Relaxed structures: Hf2ZrTiO8

Biaxial strain was applied to Hf2ZrTiO8 in the (001) plane. Positive strain is tensile. Indices refer to the conventional cell of the ordered crystal (Pm). The atoms and the rest of the lattice relaxed, so that the only stress is the imposed one.

Hf2ZrTiO8 (Pm), -3% biaxial strain in the (001) plane, relaxed in PBEsol (Quantum ESPRESSO):
{"group": "Pm", "cell": {"a": 5.534, "b": 3.294, "c": 7.499, "beta": 108.71}, "sites": [["Hf", "1a", 0.0383, 0, 0.0595], ["Hf", "1b", 0.9675, 0.5, 0.4446], ["O", "1a", 0.1706, 0, 0.3575], ["O", "1a", 0.4193, 0, 0.0872], ["O", "1a", 0.6638, 0, 0.8401], ["O", "1a", 0.8968, 0, 0.5834], ["O", "1b", 0.086, 0.5, 0.9118], ["O", "1b", 0.3336, 0.5, 0.6441], ["O", "1b", 0.5804, 0.5, 0.43], ["O", "1b", 0.8399, 0.5, 0.1488], ["Ti", "1a", 0.5368, 0, 0.5579], ["Zr", "1b", 0.4671, 0.5, 0.9351]]}

Hf2ZrTiO8 (Pm), -1.5% biaxial strain in the (001) plane, relaxed in PBEsol (Quantum ESPRESSO):
{"group": "Pm", "cell": {"a": 5.62, "b": 3.345, "c": 7.396, "beta": 109.23}, "sites": [["Hf", "1a", 0.0376, 0, 0.0566], ["Hf", "1b", 0.9684, 0.5, 0.4474], ["O", "1a", 0.1722, 0, 0.3572], ["O", "1a", 0.4169, 0, 0.085], ["O", "1a", 0.6636, 0, 0.839], ["O", "1a", 0.8946, 0, 0.5792], ["O", "1b", 0.0882, 0.5, 0.9139], ["O", "1b", 0.3319, 0.5, 0.6452], ["O", "1b", 0.5827, 0.5, 0.4338], ["O", "1b", 0.8401, 0.5, 0.1489], ["Ti", "1a", 0.5358, 0, 0.5555], ["Zr", "1b", 0.468, 0.5, 0.9382]]}

Hf2ZrTiO8 (Pm), +1.5% biaxial strain in the (001) plane, relaxed in PBEsol (Quantum ESPRESSO):
{"group": "Pm", "cell": {"a": 5.791, "b": 3.447, "c": 7.19, "beta": 110.37}, "sites": [["Hf", "1a", 0.0359, 0, 0.0502], ["Hf", "1b", 0.97, 0.5, 0.4545], ["O", "1a", 0.1764, 0, 0.3566], ["O", "1a", 0.4118, 0, 0.0801], ["O", "1a", 0.6632, 0, 0.8366], ["O", "1a", 0.8902, 0, 0.5707], ["O", "1b", 0.0916, 0.5, 0.9178], ["O", "1b", 0.3292, 0.5, 0.6478], ["O", "1b", 0.5873, 0.5, 0.4407], ["O", "1b", 0.8406, 0.5, 0.1495], ["Ti", "1a", 0.5339, 0, 0.5496], ["Zr", "1b", 0.4699, 0.5, 0.9457]]}

Hf2ZrTiO8 (Pm), +3% biaxial strain in the (001) plane, relaxed in PBEsol (Quantum ESPRESSO):
{"group": "Pm", "cell": {"a": 5.876, "b": 3.497, "c": 7.076, "beta": 111.0}, "sites": [["Hf", "1a", 0.0347, 0, 0.0462], ["Hf", "1b", 0.971, 0.5, 0.4594], ["O", "1a", 0.1787, 0, 0.3564], ["O", "1a", 0.409, 0, 0.078], ["O", "1a", 0.6629, 0, 0.8355], ["O", "1a", 0.8882, 0, 0.5672], ["O", "1b", 0.0923, 0.5, 0.9186], ["O", "1b", 0.3287, 0.5, 0.6492], ["O", "1b", 0.5896, 0.5, 0.443], ["O", "1b", 0.841, 0.5, 0.1502], ["Ti", "1a", 0.5331, 0, 0.5458], ["Zr", "1b", 0.4709, 0.5, 0.9506]]}

Hf2ZrTiO8 (Pm), +3% biaxial strain in the (001) plane, other dimensions held, relaxed in PBEsol (Quantum ESPRESSO):
{"group": "Pm", "cell": {"a": 5.876, "b": 3.497, "c": 7.317, "beta": 110.32}, "sites": [["Hf", "1a", 0.0375, 0, 0.0527], ["Hf", "1b", 0.9698, 0.5, 0.4521], ["O", "1a", 0.1813, 0, 0.3549], ["O", "1a", 0.4078, 0, 0.0702], ["O", "1a", 0.6662, 0, 0.8339], ["O", "1a", 0.8871, 0, 0.5596], ["O", "1b", 0.0948, 0.5, 0.9282], ["O", "1b", 0.3213, 0.5, 0.6501], ["O", "1b", 0.5926, 0.5, 0.4525], ["O", "1b", 0.8365, 0.5, 0.1503], ["Ti", "1a", 0.5376, 0, 0.5521], ["Zr", "1b", 0.4675, 0.5, 0.9434]]}
